Relaxed structures: YTaN2O

In YTaN2O, one Y atom in 8 (next to 6 N and 2 O) was replaced by Sc, Zr or Lu. All runs used one cell of 40 atoms, in which the atoms and the lattice relaxed.

YTaN2O (Pmc21), relaxed in r2SCAN:
{"group": "Pmc2_1", "cell": {"a": 7.862, "b": 5.502, "c": 5.695}, "sites": [["N", "2a", 0, 0.3535, 0.6009], ["N", "2b", 0.5, 0.1663, 0.5331], ["N", "4c", 0.2019, 0.0577, 0.2542], ["O", "4c", 0.2997, 0.4393, 0.8774], ["Ta", "4c", 0.2443, 0.2351, 0.5474], ["Y", "2a", 0, 0.2497, 0], ["Y", "2b", 0.5, 0.25, 0.1095]]}

YTaN2O (Pmc21), relaxed in PBEsol:
{"group": "Pmc2_1", "cell": {"a": 7.829, "b": 5.471, "c": 5.671}, "sites": [["N", "2a", 0, 0.3567, 0.6019], ["N", "2b", 0.5, 0.1662, 0.5321], ["N", "4c", 0.2012, 0.0578, 0.2533], ["O", "4c", 0.3004, 0.4367, 0.8781], ["Ta", "4c", 0.244, 0.2375, 0.5478], ["Y", "2a", 0, 0.2465, 0.9987], ["Y", "2b", 0.5, 0.2466, 0.1106]]}

YTaN2O (Pmc21), relaxed in r2SCAN+rVV10:
{"group": "Pmc2_1", "cell": {"a": 7.849, "b": 5.487, "c": 5.678}, "sites": [["N", "2a", 0, 0.3543, 0.6007], ["N", "2b", 0.5, 0.1664, 0.5333], ["N", "4c", 0.2018, 0.058, 0.2539], ["O", "4c", 0.3002, 0.439, 0.8761], ["Ta", "4c", 0.2444, 0.2356, 0.5485], ["Y", "2a", 0, 0.2485, 0.0003], ["Y", "2b", 0.5, 0.2503, 0.1101]]}

Sc substituting for Y (next to 6 N and 2 O) in YTaN2O (Pmc21), 1 in 8, relaxed in r2SCAN:
40
Lattice="0 5.4775 5.6845 0 -5.4727 5.6799 7.831 -5.4751 -0.0023" pbc="T T T"
Ta 1.893 -1.255 0.284
N 6.315 -5.08 1.376
O 2.322 -2.398 2.141
O 5.473 -2.4 2.132
Y 0 -1.405 2.873
N 3.923 -4.584 3.005
Ta 5.931 -4.187 3.093
Ta 1.9 1.288 3.095
Ta 1.918 -4.199 3.151
N 0 1.947 3.426
Y 3.914 -1.403 3.495
N 6.253 -5.79 4.279
N 1.578 -0.315 4.281
N 6.245 -0.34 4.268
O 5.412 -8.522 4.929
O 2.419 -3.047 4.932
O 5.488 -3.051 4.964
O 2.343 2.424 4.966
Sc 0 -4.075 5.693
Y 0 1.375 5.67
N 3.913 -6.377 5.892
N 3.918 -0.902 5.895
Ta 5.913 -6.761 5.963
Ta 1.918 -1.286 5.965
Ta 5.938 -1.252 5.966
N 0 -2.059 6.226
Y 3.94 -4.078 6.308
Y 3.891 1.397 6.311
N 0 3.528 6.291
N 6.282 -5.17 7.131
N 1.516 -5.078 7.058
N 1.549 0.305 7.133
O 2.358 -2.398 7.814
O 5.509 -2.395 7.824
Y 0 -1.36 8.502
N 3.908 -4.582 8.687
Ta 5.913 -4.197 8.834
Y 3.917 -1.401 9.177
N 0 1.909 9.214
N 1.586 -0.338 9.95

Sc substituting for Y (next to 6 N and 2 O) in YTaN2O (Pmc21), 1 in 8, relaxed in PBEsol:
40
Lattice="0 5.4468 5.6643 0 -5.4428 5.6606 7.7953 -5.4448 -0.0019" pbc="T T T"
Ta 1.883 -1.26 0.283
N 6.294 -5.051 1.366
O 2.315 -2.37 2.141
O 5.445 -2.372 2.133
Y 0 -1.379 2.852
N 3.904 -4.562 2.988
Ta 1.904 -4.162 3.138
Ta 5.904 -4.153 3.083
Ta 1.891 1.292 3.084
N 0 1.952 3.419
Y 3.895 -1.38 3.49
N 6.228 -5.759 4.261
N 1.567 -0.314 4.263
N 6.227 -0.336 4.25
O 5.375 -8.482 4.916
O 2.42 -3.037 4.918
O 5.46 -3.045 4.951
O 2.336 2.4 4.953
Y 0 1.353 5.641
Sc 0 -4.082 5.666
Ta 5.893 -6.739 5.942
N 3.895 -6.342 5.87
Ta 1.902 -1.294 5.944
Ta 5.912 -1.258 5.946
N 3.901 -0.897 5.872
N 0 -2.068 6.21
Y 3.924 -4.075 6.29
Y 3.871 1.37 6.292
N 0 3.489 6.278
N 1.501 -5.049 7.029
N 6.259 -5.139 7.101
N 1.537 0.305 7.103
O 2.35 -2.37 7.795
O 5.481 -2.368 7.803
Y 0 -1.34 8.465
N 3.891 -4.56 8.651
Ta 5.891 -4.16 8.801
Y 3.9 -1.378 9.153
N 0 1.917 9.189
N 1.568 -0.334 9.913

Sc substituting for Y (next to 6 N and 2 O) in YTaN2O (Pmc21), 1 in 8, relaxed in r2SCAN+rVV10:
40
Lattice="0 5.4619 5.6698 0 -5.4586 5.6666 7.8162 -5.4602 -0.0016" pbc="T T T"
Ta 1.89 -1.253 0.288
N 6.305 -5.065 1.371
O 2.321 -2.389 2.131
O 5.46 -2.392 2.123
Y 0 -1.393 2.866
N 3.915 -4.572 2.998
Ta 1.913 -4.185 3.148
Ta 5.918 -4.173 3.092
Ta 1.898 1.287 3.093
N 0 1.945 3.417
Y 3.906 -1.4 3.488
N 6.241 -5.777 4.268
N 1.575 -0.317 4.269
N 6.237 -0.339 4.257
O 5.398 -8.501 4.914
O 2.418 -3.041 4.916
O 5.475 -3.045 4.946
O 2.341 2.415 4.948
Sc 0 -4.078 5.679
Y 0 1.366 5.657
N 3.905 -6.362 5.88
N 3.911 -0.901 5.882
Ta 5.904 -6.748 5.953
Ta 1.913 -1.287 5.955
Ta 5.926 -1.252 5.957
N 0 -2.06 6.211
Y 3.933 -4.067 6.296
Y 3.883 1.393 6.297
N 0 3.513 6.275
N 1.511 -5.063 7.04
N 6.271 -5.155 7.112
N 1.545 0.305 7.114
O 2.356 -2.39 7.791
O 5.495 -2.388 7.799
Y 0 -1.354 8.483
N 3.901 -4.57 8.667
Ta 5.903 -4.183 8.816
Y 3.91 -1.398 9.156
N 0 1.909 9.19
N 1.579 -0.337 9.926

Zr substituting for Y (next to 6 N and 2 O) in YTaN2O (Pmc21), 1 in 8, relaxed in r2SCAN:
40
Lattice="0 5.4933 5.6722 0 -5.4789 5.6584 7.8554 -5.4861 -0.0069" pbc="T T T"
Ta 1.892 -1.284 0.279
N 6.339 -5.078 1.357
O 2.304 -2.363 2.16
O 5.518 -2.37 2.152
Y 0 -1.389 2.854
N 3.929 -4.563 2.977
Ta 1.935 -4.197 3.109
Ta 5.949 -4.174 3.091
Ta 1.906 1.312 3.098
N 0 1.94 3.407
Y 3.93 -1.352 3.459
N 6.257 -5.807 4.261
N 1.599 -0.321 4.267
N 6.272 -0.321 4.268
O 5.531 -8.599 4.97
O 2.325 -3.113 4.977
O 5.512 -3.076 4.956
O 2.343 2.41 4.963
Zr 0 -4.048 5.636
Y 0 1.368 5.648
Ta 5.904 -6.773 5.94
N 3.929 -6.42 5.857
Ta 1.952 -1.287 5.947
Ta 5.963 -1.276 5.944
N 3.926 -0.934 5.864
N 0 -2.084 6.221
Y 3.931 -4.125 6.265
Y 3.924 1.362 6.272
N 0 3.536 6.254
N 1.516 -5.071 7.023
N 6.296 -5.167 7.1
N 1.559 0.319 7.107
O 2.337 -2.363 7.817
O 5.552 -2.356 7.825
Y 0 -1.359 8.48
N 3.927 -4.556 8.643
Ta 5.92 -4.19 8.774
Y 3.925 -1.345 9.124
N 0 1.93 9.187
N 1.583 -0.314 9.934

Zr substituting for Y (next to 6 N and 2 O) in YTaN2O (Pmc21), 1 in 8, relaxed in PBEsol:
40
Lattice="0 5.464 5.649 0 -5.4488 5.6345 7.8227 -5.4564 -0.0073" pbc="T T T"
Ta 1.884 -1.29 0.28
N 6.319 -5.05 1.348
O 2.294 -2.328 2.165
O 5.503 -2.334 2.159
Y 0 -1.359 2.831
N 3.912 -4.533 2.954
Ta 1.92 -4.156 3.093
Ta 5.923 -4.137 3.078
Ta 1.899 1.319 3.085
Y 3.915 -1.321 3.448
N 0 1.94 3.395
N 6.233 -5.775 4.239
N 1.59 -0.319 4.246
N 6.263 -0.31 4.252
O 5.491 -3.073 4.942
O 2.332 2.384 4.95
O 5.511 -8.574 4.962
O 2.311 -3.117 4.969
Zr 0 -4.059 5.598
Y 0 1.347 5.617
N 3.912 -6.395 5.825
N 3.911 -0.939 5.832
Ta 5.891 -6.755 5.914
Ta 1.932 -1.299 5.921
Ta 5.938 -1.282 5.922
Y 3.92 -4.132 6.237
N 0 -2.088 6.198
Y 3.903 1.325 6.244
N 0 3.499 6.236
N 1.504 -5.043 6.989
N 6.272 -5.139 7.064
N 1.551 0.318 7.072
O 2.319 -2.327 7.801
O 5.529 -2.32 7.806
Y 0 -1.34 8.438
N 3.911 -4.526 8.595
Ta 5.903 -4.149 8.735
Y 3.908 -1.313 9.089
N 0 1.941 9.139
N 1.56 -0.303 9.894

Zr substituting for Y (next to 6 N and 2 O) in YTaN2O (Pmc21), 1 in 8, relaxed in r2SCAN+rVV10:
40
Lattice="0 5.4759 5.6588 0 -5.4635 5.6469 7.8414 -5.4697 -0.0059" pbc="T T T"
Ta 1.891 -1.282 0.283
N 6.33 -5.061 1.354
O 2.305 -2.355 2.15
O 5.506 -2.362 2.143
Y 0 -1.378 2.849
N 3.922 -4.551 2.973
Ta 1.931 -4.182 3.106
Ta 5.937 -4.16 3.09
Ta 1.905 1.31 3.096
N 0 1.936 3.4
Y 3.923 -1.351 3.455
N 6.246 -5.792 4.251
N 1.595 -0.322 4.257
N 6.267 -0.32 4.26
O 5.499 -3.067 4.939
O 2.343 2.402 4.945
O 5.514 -8.575 4.955
O 2.327 -3.105 4.961
Zr 0 -4.052 5.625
Y 0 1.357 5.637
N 3.921 -6.401 5.847
Ta 5.895 -6.758 5.932
Ta 1.947 -1.288 5.938
Ta 5.951 -1.276 5.936
N 3.92 -0.932 5.853
N 0 -2.084 6.207
N 0 3.52 6.241
Y 3.926 -4.11 6.256
Y 3.916 1.359 6.262
N 1.511 -5.055 7.007
N 6.286 -5.152 7.084
N 1.555 0.318 7.09
O 2.336 -2.356 7.796
O 5.537 -2.349 7.803
Y 0 -1.352 8.463
N 3.919 -4.545 8.626
Ta 5.91 -4.175 8.759
Y 3.918 -1.345 9.108
N 0 1.928 9.162
N 1.575 -0.313 9.913

Lu substituting for Y (next to 6 N and 2 O) in YTaN2O (Pmc21), 1 in 8, relaxed in r2SCAN:
40
Lattice="0 5.4923 5.6951 0 -5.4874 5.6905 7.8481 -5.4898 -0.0023" pbc="T T T"
Ta 1.911 -1.279 0.275
N 6.29 -5.14 1.42
O 2.343 -2.405 2.149
O 5.493 -2.405 2.149
Y 0 -1.379 2.856
N 3.926 -4.584 3.023
Ta 1.917 -4.201 3.125
Ta 5.936 -4.196 3.107
Ta 1.912 1.294 3.109
N 0 1.945 3.429
Y 3.922 -1.385 3.484
N 6.264 -5.805 4.291
N 1.584 -0.315 4.293
N 6.271 -0.316 4.294
O 5.471 -8.561 4.974
O 2.377 -3.071 4.976
O 5.497 -3.067 4.987
O 2.352 2.423 4.989
Lu 0 -4.126 5.681
Y 0 1.377 5.688
N 3.923 -6.4 5.887
N 3.925 -0.91 5.89
Ta 5.934 -6.782 5.964
Ta 1.914 -1.292 5.966
Ta 5.937 -1.277 5.968
Y 3.933 -4.11 6.314
N 0 -1.993 6.258
Y 3.915 1.38 6.317
N 0 3.546 6.282
N 6.277 -5.177 7.14
N 1.558 -5.138 7.113
N 1.571 0.313 7.143
O 2.355 -2.403 7.842
O 5.506 -2.402 7.842
Y 0 -1.367 8.53
N 3.922 -4.582 8.715
Ta 5.931 -4.198 8.818
N 0 1.938 9.149
Y 3.926 -1.382 9.177
N 1.577 -0.313 9.986

Lu substituting for Y (next to 6 N and 2 O) in YTaN2O (Pmc21), 1 in 8, relaxed in PBEsol:
40
Lattice="0 5.4622 5.6727 0 -5.4579 5.6686 7.8155 -5.46 -0.0021" pbc="T T T"
Ta 1.902 -1.286 0.276
N 6.268 -5.112 1.41
O 2.338 -2.378 2.145
O 5.467 -2.378 2.146
Y 0 -1.354 2.836
N 3.91 -4.56 3.005
Ta 1.907 -4.165 3.115
Ta 5.912 -4.161 3.097
Ta 1.903 1.299 3.099
N 0 1.951 3.421
Y 3.905 -1.36 3.477
N 6.243 -5.774 4.27
N 1.573 -0.314 4.272
N 6.251 -0.315 4.272
O 5.44 -8.526 4.957
O 2.375 -3.066 4.959
O 5.47 -3.064 4.971
O 2.346 2.396 4.973
Lu 0 -4.125 5.652
Y 0 1.353 5.658
Ta 5.913 -6.759 5.943
N 3.907 -6.366 5.86
Ta 1.903 -1.299 5.945
Ta 5.914 -1.284 5.947
N 3.908 -0.906 5.862
N 0 -2 6.24
Y 3.917 -4.106 6.295
Y 3.898 1.354 6.297
N 0 3.509 6.264
N 1.547 -5.11 7.081
N 6.256 -5.147 7.107
N 1.559 0.313 7.109
O 2.349 -2.376 7.817
O 5.478 -2.375 7.816
Y 0 -1.344 8.49
N 3.906 -4.558 8.676
Ta 5.909 -4.163 8.785
Y 3.91 -1.358 9.148
N 0 1.946 9.118
N 1.565 -0.313 9.943

Lu substituting for Y (next to 6 N and 2 O) in YTaN2O (Pmc21), 1 in 8, relaxed in r2SCAN+rVV10:
40
Lattice="0 5.4766 5.6788 0 -5.473 5.6753 7.8338 -5.4748 -0.0018" pbc="T T T"
Ta 1.908 -1.278 0.281
N 6.28 -5.124 1.415
O 2.342 -2.396 2.137
O 5.48 -2.397 2.137
Y 0 -1.368 2.849
N 3.919 -4.571 3.015
Ta 1.914 -4.187 3.123
Ta 5.924 -4.182 3.105
Ta 1.91 1.293 3.107
N 0 1.944 3.419
Y 3.915 -1.382 3.477
N 6.253 -5.791 4.278
N 1.581 -0.316 4.279
N 6.261 -0.317 4.28
O 5.458 -8.54 4.955
O 2.376 -3.065 4.956
O 5.484 -3.061 4.966
O 2.35 2.413 4.968
Lu 0 -4.123 5.666
Y 0 1.366 5.674
N 3.916 -6.384 5.873
N 3.918 -0.909 5.874
Ta 5.923 -6.767 5.954
Ta 1.91 -1.293 5.956
Ta 5.926 -1.276 5.958
N 0 -1.994 6.24
Y 3.926 -4.097 6.301
Y 3.908 1.378 6.302
N 0 3.531 6.264
N 6.267 -5.162 7.119
N 1.554 -5.123 7.092
N 1.567 0.313 7.121
O 2.354 -2.395 7.814
O 5.492 -2.395 7.814
Y 0 -1.358 8.508
N 3.915 -4.569 8.692
Ta 5.92 -4.185 8.8
N 0 1.937 9.123
Y 3.919 -1.38 9.154
N 1.573 -0.315 9.957
